Monoclinic NaAg2VS3Se from first principles

This crystal was derived from Ag3VS3Se (R3m) by replacing 33.3% of the Ag by Li in an ordered pattern, then replacing Li by Na.

The geometry is from PBEsol (GPAW, 550 eV cutoff) under symmetry constraints. Single-point runs followed with the hybrid r2SCAN0 (VASP). Values from the hybrid HSE06 (VASP) and r2SCAN (GPAW) follow a separate relaxation.

Computing times, on virtual CPUs of a shared Intel Xeon server
Method | k-points | One run
PBEsol (GPAW) | 4×4×4 | 1.9 min on 2 CPUs
r2SCAN (GPAW) | 4×4×4 | 5.8 min on 4 CPUs
r2SCAN0 (VASP) | 3×3×2 | not given
HSE06 (VASP) | 3×3×3 | not given
One run is the wall time to compute the 8-atom cell from scratch, at fixed geometry with those k-points, plus any analysis of its bands, orbitals and charges, which differs between methods. Semilocal runs correct the energies, forces and stresses of HSE06 (VASP) for a coarse k-mesh, and a single run's time leaves them out.

The r2SCAN0 k-mesh misses a band edge, which was reached by a step of 0.44 eV along the PBEsol bands. The formation energy's elemental references include the S8 molecule. r2SCAN0 is a global hybrid on r2SCAN. r2SCAN0 typically makes a semiconductor's gap 0.7 eV too wide. The HSE06 k-mesh is coarse, which can put its gap about 0.05 eV off.

Property | Method and value
Band gap (eV) | PBEsol gives 0.62, HSE06 gives 1.70, r2SCAN gives 0.83, r2SCAN0 gives 2.47
Formation energy (eV/atom) | PBEsol gives −0.569, HSE06 gives −0.694
Volume per atom (Å³) | PBEsol gives 29.79, HSE06 gives 31.99, r2SCAN gives 31.16
Bulk modulus (GPa) | r2SCAN gives 14
Harmonic-mean hole mass (m_e) | HSE06 gives 0.73
Shear modulus (GPa) | r2SCAN gives 4

In PBEsol the gap is nearly direct; the valence edge is mainly Ag d and S p; the conduction edge is mainly V d. The machine-learned potential PET-OMAD-S has no result, as it relaxes the crystal to another structure.

At 0 K, PBEsol finds almost no stiffness against one strain, though PBEsol in the program VASP finds no imaginary vibration at the zone centre.

The crystal is monoclinic, Cm (No. 8), with a = 8.122 Å, b = 8.323 Å, c = 7.063 Å, β = 93.1°. Its sites are S 4b (0.161, 0.209, 0.977), 2a (0.959, 0, 0.353); V 2a (0.168, 0, 0.168); Se 2a (0.404, 0, 0.378); Ag 4b (0.419, 0.251, 0.167); Na 2a (0.169, 0, 0.673).